Relaxed structures: Y2CrAgC

One point defect at a time was put into Y2CrAgC: Cr vacancy; Y vacancy; Ag vacancy. The perfect cell has 30 atoms. Its lattice was held, and the atoms relaxed.

Y2CrAgC (P4/mmm), spin-polarized, relaxed in r2SCAN:
{"group": "P4/mmm", "cell": {"a": 5.023, "c": 3.888}, "sites": [["Ag", "1c", 0.5, 0.5, 0], ["C", "1b", 0, 0, 0.5], ["Cr", "1a", 0, 0, 0], ["Y", "2e", 0, 0.5, 0.5]]}

Y2CrAgC (P4/mmm), spin-polarized, relaxed in PBEsol:
{"group": "P4/mmm", "cell": {"a": 4.947, "c": 3.832}, "sites": [["Ag", "1c", 0.5, 0.5, 0], ["C", "1b", 0, 0, 0.5], ["Cr", "1a", 0, 0, 0], ["Y", "2e", 0, 0.5, 0.5]]}

A neutral Cr vacancy in Y2CrAgC (P4/mmm), 30-atom cell, spin-polarized, relaxed in r2SCAN:
{"group": "I4/mmm", "cell": {"a": 7.104, "c": 23.33}, "sites": [["Ag", "4c", 0, 0.5, 0], ["Ag", "8g", 0, 0.5, 0.1666], ["C", "4e", 0, 0, 0.0893], ["C", "4e", 0, 0, 0.2506], ["C", "4e", 0, 0, 0.4172], ["Cr", "2b", 0, 0, 0.5], ["Cr", "4e", 0, 0, 0.1681], ["Cr", "4e", 0, 0, 0.3341], ["Y", "8f", 0.25, 0.25, 0.25], ["Y", "16m", 0.2482, 0.2482, 0.083]]}

A neutral Cr vacancy in Y2CrAgC (P4/mmm), 30-atom cell, spin-polarized, relaxed in PBEsol:
{"group": "I4/mmm", "cell": {"a": 6.996, "c": 22.99}, "sites": [["Ag", "4c", 0, 0.5, 0], ["Ag", "8g", 0, 0.5, 0.1666], ["C", "4e", 0, 0, 0.089], ["C", "4e", 0, 0, 0.2505], ["C", "4e", 0, 0, 0.4176], ["Cr", "2b", 0, 0, 0.5], ["Cr", "4e", 0, 0, 0.1675], ["Cr", "4e", 0, 0, 0.334], ["Y", "8f", 0.25, 0.25, 0.25], ["Y", "16m", 0.2489, 0.2489, 0.0832]]}

A neutral Y vacancy in Y2CrAgC (P4/mmm), 30-atom cell, spin-polarized, relaxed in r2SCAN:
{"group": "Fmmm", "cell": {"a": 10.046, "b": 10.046, "c": 23.33}, "sites": [["Ag", "8c", 0, 0.25, 0.25], ["Ag", "16m", 0, 0.2437, 0.4137], ["C", "8g", 0.2431, 0, 0.5], ["C", "16n", 0.2488, 0, 0.1666], ["Cr", "8d", 0.25, 0, 0.25], ["Cr", "16n", 0.2493, 0, 0.4176], ["Y", "4b", 0, 0, 0.5], ["Y", "8e", 0.25, 0.25, 0], ["Y", "8i", 0, 0, 0.1665], ["Y", "8i", 0, 0, 0.334], ["Y", "16j", 0.25, 0.25, 0.1678]]}

A neutral Y vacancy in Y2CrAgC (P4/mmm), 30-atom cell, spin-polarized, relaxed in PBEsol:
{"group": "Fmmm", "cell": {"a": 9.893, "b": 9.893, "c": 22.99}, "sites": [["Ag", "8c", 0, 0.25, 0.25], ["Ag", "16m", 0, 0.2372, 0.0834], ["C", "8g", 0.244, 0, 0.5], ["C", "16n", 0.2492, 0, 0.1659], ["Cr", "8d", 0.25, 0, 0.25], ["Cr", "16n", 0.234, 0, 0.082], ["Y", "4b", 0, 0, 0.5], ["Y", "8e", 0.25, 0.25, 0], ["Y", "8i", 0, 0, 0.1708], ["Y", "8i", 0, 0, 0.3387], ["Y", "16j", 0.25, 0.25, 0.1664]]}

A neutral Ag vacancy in Y2CrAgC (P4/mmm), 30-atom cell, spin-polarized, relaxed in r2SCAN:
{"group": "I4/mmm", "cell": {"a": 7.104, "c": 23.33}, "sites": [["Ag", "2b", 0, 0, 0.5], ["Ag", "4e", 0, 0, 0.1668], ["Ag", "4e", 0, 0, 0.3335], ["C", "4d", 0, 0.5, 0.25], ["C", "8g", 0, 0.5, 0.0827], ["Cr", "4c", 0, 0.5, 0], ["Cr", "8g", 0, 0.5, 0.1666], ["Y", "8f", 0.25, 0.25, 0.25], ["Y", "16m", 0.2488, 0.2488, 0.4153]]}

A neutral Ag vacancy in Y2CrAgC (P4/mmm), 30-atom cell, spin-polarized, relaxed in PBEsol:
{"group": "I4/mmm", "cell": {"a": 6.996, "c": 22.99}, "sites": [["Ag", "2b", 0, 0, 0.5], ["Ag", "4e", 0, 0, 0.1664], ["Ag", "4e", 0, 0, 0.3344], ["C", "4d", 0, 0.5, 0.25], ["C", "8g", 0, 0.5, 0.0824], ["Cr", "4c", 0, 0.5, 0], ["Cr", "8g", 0, 0.5, 0.1664], ["Y", "8f", 0.25, 0.25, 0.25], ["Y", "16m", 0.2496, 0.2496, 0.0826]]}
